Computed properties of CrFeZnGa (P4mm)

CrFeZnGa was built from CrFeZnAl (P4mm; itself made from MnZn by substitution) by replacing Al by Ga.

Method
We optimised the atoms and lattice with plane-wave PBE in Quantum ESPRESSO, keeping the symmetry. For comparison we relaxed it with the machine-learned potential SevenNet-0.

Computing times, on virtual CPUs of a shared server
Method | k-points | One run
PBE (Quantum ESPRESSO) | 13×13×7 | 2 min on 8 CPUs
SevenNet-0 | n/a | under 1 s on 1 CPU
One run is the wall time to compute the 4-atom cell from scratch, at fixed geometry with those k-points, plus any analysis of its bands, orbitals and charges, which differs between methods.

A machine-learned potential finds that this structure, once disturbed, distorts and gains at least 5 meV per atom. The density of states is a broadened average over interpolated bands, and can be 20% or more from the value at the Fermi level itself. The Fermi velocity is from interpolated bands, which at times puts it 10 to 20% too low. The spins were started parallel, and another order may lie lower.

Properties
Formation energy (eV/atom): PBE gives 0.096, SevenNet-0 gives −0.001
Spin moment per atom (μB): PBE gives 1.24
Volume per atom (Å³): PBE gives 13.45, SevenNet-0 gives 12.88
Bulk modulus (GPa): SevenNet-0 gives 127
Density of states at E_F (states/eV per atom): PBE gives 0.46
Mean Fermi velocity (10⁵ m/s): PBE gives 2.6

It has no band gap in PBE, and the states at the Fermi level are mainly Fe d and Cr d. Local-orbital LDA in the program CP2K has no result, as it relaxes the parent to another structure.

Stability
At 0 K, SevenNet-0 finds no imaginary vibration in a supercell of 16 atoms. In PBE it is unstable against its elements.

Structure
The crystal is tetragonal, P4mm (No. 99), with a = 3.096 Å, c = 5.614 Å. Its sites are Ga 1b (1/2, 1/2, 0.737); Cr 1a (0, 0, 0.998); Fe 1a (0, 0, 0.506); Zn 1b (1/2, 1/2, 0.260).